Relaxed structures: Si

Films of Si with (10-10) faces were cut to different thicknesses. Hydrogen caps every broken bond. The in-plane lattice was held at the bulk's, and all atoms relaxed.

The (10-10) surface of Si (R-3), 3.4 Å film, hydrogen-capped, relaxed in PBE (VASP):
22
Lattice="5.6567 0 0 0 9.4459 0 0 0 18.4809" pbc="T T F"
H 4.45 5.449 6.004
H 2.118 6.057 6.402
Si 3.468 5.914 7.034
H 4.452 9.013 7.319
H 4.031 1.927 7.444
H 1.05 0.975 7.504
Si 4.126 7.838 8.188
H 0.973 4.305 8.443
Si 3.532 2.237 8.827
Si 1.505 1.054 8.932
Si 3.608 4.551 8.92
Si 2.266 8.392 9.549
Si 0.163 4.894 9.561
Si 0.239 7.209 9.654
H 2.798 5.141 10.038
Si 5.302 1.608 10.292
H 5.397 7.519 11.037
H 2.721 8.471 10.977
H 4.976 0.433 11.161
Si 0.303 3.532 11.447
H 1.653 3.389 12.079
H 4.978 3.997 12.477

The (10-10) surface of Si (R-3), 6.1 Å film, hydrogen-capped, relaxed in PBE (VASP):
30
Lattice="5.6567 0 0 0 9.4459 0 0 0 21.2065" pbc="T T F"
H 4.158 5.403 6.346
H 1.907 6.194 6.841
H 1.17 0.806 7.199
H 3.9 2.446 7.395
Si 3.286 6.016 7.401
H 4.515 9.042 7.411
H 0.738 4.056 8.142
Si 4.229 7.919 8.366
Si 1.472 0.996 8.656
Si 3.383 2.389 8.81
Si 3.514 4.695 9.327
Si 0.24 4.74 9.385
Si 0.462 7.072 9.531
Si 2.348 8.536 9.688
Si 5.232 1.455 9.985
Si 0.424 3.268 11.222
Si 3.308 5.633 11.518
Si 5.195 7.097 11.676
Si 5.416 9.429 11.822
Si 2.143 0.028 11.879
Si 2.274 2.334 12.397
Si 4.185 3.727 12.55
Si 1.428 6.25 12.84
H 4.919 0.667 13.065
H 1.756 2.277 13.812
H 1.141 5.127 13.795
Si 2.371 8.153 13.806
H 4.487 3.917 14.008
H 3.75 7.975 14.366
H 1.498 8.766 14.86

The (10-10) surface of Si (R-3), 8.9 Å film, hydrogen-capped, relaxed in PBE (VASP):
38
Lattice="5.6567 0 0 0 9.4459 0 0 0 23.9322" pbc="T T F"
H 4.205 5.491 6.234
H 1.936 6.214 6.75
H 1.072 0.857 7.319
Si 3.314 6.036 7.31
H 3.913 2.252 7.444
H 4.492 9.08 7.433
H 0.813 4.111 8.103
Si 4.204 7.93 8.353
Si 1.43 1.005 8.77
Si 3.379 2.344 8.854
Si 3.544 4.667 9.202
Si 0.256 4.76 9.339
Si 0.436 7.095 9.536
Si 2.337 8.511 9.713
Si 5.208 1.493 10.138
Si 0.505 3.351 11.225
Si 3.289 5.617 11.365
Si 5.144 7.114 11.676
Si 2.154 9.418 11.928
Si 5.389 0.028 12.004
Si 2.399 2.332 12.256
Si 4.253 3.829 12.567
Si 1.38 6.095 12.707
Si 2.334 7.953 13.794
Si 5.205 0.935 14.219
Si 1.449 2.351 14.396
Si 1.63 4.686 14.594
Si 3.998 4.779 14.73
Si 4.164 7.102 15.079
Si 0.456 8.441 15.162
Si 3.339 1.516 15.579
H 1.073 5.335 15.83
H 3.051 0.366 16.499
H 3.63 7.194 16.488
Si 4.228 3.41 16.622
H 0.814 8.589 16.613
H 5.607 3.232 17.182
H 3.338 3.955 17.698
